Hexagonal Hf4C3Sb from first principles

The starting structure is a calculated one from the Open Quantum Materials Database.

r2SCAN: meta-GGA DFT (our DFT code), gave the structure
PBEsol: plane-wave DFT (our DFT code), relaxed for itself
MACE-MPA-0: machine-learned potential, relaxed for itself

Computing times, on virtual CPUs of a shared AMD EPYC server
Method | k-points | One run
r2SCAN (our DFT code) | 11×11×1 | 83 s on 1 CPU
r2SCAN (VASP) | 11×11×1 | not given
PBEsol (our DFT code) | 11×11×1 | 45 s on 1 CPU
r2SCAN (our DFT code, second run) | 11×11×1 | 48 s on 1 CPU
HSE06 (our DFT code) | 10×10×1 | 61 s on 8 CPUs
MACE-MPA-0 | n/a | under 1 s on 1 CPU
One run is the wall time to compute the 16-atom cell from scratch, at fixed geometry with those k-points, plus any analysis of its bands, orbitals and charges, which differs between methods.

The formation energy's elemental references include diamond-cubic C. The density of states is a broadened average over interpolated bands, and can be 20% or more from the value at the Fermi level itself.

Hexagonal, P63/mmc (No. 194), with a = 3.344 Å, c = 24.533 Å
C 2a (0, 0, 0), 4f (2/3, 1/3, 0.1103)
Sb 2c (1/3, 2/3, 1/4)
Hf 4e (0, 0, 0.1566), 4f (1/3, 2/3, 0.0522)

At 0 K, PBEsol finds no imaginary vibration at the zone centre.

Property | r2SCAN | PBEsol | MACE-MPA-0
Formation energy (eV/atom) | −1.004 | −0.925 | −0.921
Bulk modulus (GPa) | n/a | 188 | 197
Density of states within 0.4 eV of E_F (states/eV per atom) | 0.31 | 0.32 | n/a
Shear modulus (GPa) | n/a | 111 | 123

With 15×15×2 k-points in place of 11×11×1, r2SCAN gives a density of states within 0.4 eV of E_F of 0.28 states/eV per atom.